Relaxed structures: Ga4P3As

In Ga4P3As, every Ga atom was replaced by B, Al or In. Each began in the structure of Ga4P3As, and the atoms and the lattice relaxed within its symmetry.

B4P3As (R3m), relaxed in PBEsol (our DFT code):
{"group": "R3m", "cell": {"a": 3.241, "c": 31.757}, "sites": [["As", "3a", 0, 0, 0.0628], ["B", "3a", 0, 0, 0.2493], ["B", "3a", 0, 0, 0.5007], ["B", "3a", 0, 0, 0.7526], ["B", "3a", 0, 0, 0.9976], ["P", "3a", 0, 0, 0.311], ["P", "3a", 0, 0, 0.5623], ["P", "3a", 0, 0, 0.8137]]}

B4P3As (R3m), relaxed in LDA (CP2K):
{"group": "R3m", "cell": {"a": 3.218, "c": 31.537}, "sites": [["As", "3a", 0, 0, 0.0629], ["B", "3a", 0, 0, 0.2493], ["B", "3a", 0, 0, 0.5006], ["B", "3a", 0, 0, 0.7526], ["B", "3a", 0, 0, 0.9976], ["P", "3a", 0, 0, 0.3111], ["P", "3a", 0, 0, 0.5623], ["P", "3a", 0, 0, 0.8137]]}

Al4P3As (R3m), relaxed in LDA (VASP):
{"group": "R3m", "cell": {"a": 3.884, "c": 38.059}, "sites": [["Al", "3a", 0, 0, 0.2494], ["Al", "3a", 0, 0, 0.5006], ["Al", "3a", 0, 0, 0.7519], ["Al", "3a", 0, 0, 0.9982], ["As", "3a", 0, 0, 0.0622], ["P", "3a", 0, 0, 0.3114], ["P", "3a", 0, 0, 0.5626], ["P", "3a", 0, 0, 0.8138]]}

Al4P3As (R3m), held on the lattice of Ga4P3As, relaxed in r2SCAN (our DFT code):
{"group": "R3m", "cell": {"a": 3.892, "c": 38.145}, "sites": [["Al", "3a", 0, 0, 0.2495], ["Al", "3a", 0, 0, 0.5006], ["Al", "3a", 0, 0, 0.7518], ["Al", "3a", 0, 0, 0.9983], ["As", "3a", 0, 0, 0.0623], ["P", "3a", 0, 0, 0.3114], ["P", "3a", 0, 0, 0.5625], ["P", "3a", 0, 0, 0.8137]]}

Al4P3As (R3m), held on the lattice of Ga4P3As, relaxed in PBEsol (our DFT code):
{"group": "R3m", "cell": {"a": 3.884, "c": 38.063}, "sites": [["Al", "3a", 0, 0, 0.0018], ["Al", "3a", 0, 0, 0.2481], ["Al", "3a", 0, 0, 0.4994], ["Al", "3a", 0, 0, 0.7506], ["As", "3a", 0, 0, 0.9378], ["P", "3a", 0, 0, 0.1862], ["P", "3a", 0, 0, 0.4374], ["P", "3a", 0, 0, 0.6886]]}

Al4P3As (R3m), held on the lattice of Ga4P3As, relaxed in LDA (CP2K):
{"group": "R3m", "cell": {"a": 3.858, "c": 37.821}, "sites": [["Al", "3a", 0, 0, 0.0018], ["Al", "3a", 0, 0, 0.2482], ["Al", "3a", 0, 0, 0.4994], ["Al", "3a", 0, 0, 0.7506], ["As", "3a", 0, 0, 0.9377], ["P", "3a", 0, 0, 0.1863], ["P", "3a", 0, 0, 0.4374], ["P", "3a", 0, 0, 0.6886]]}
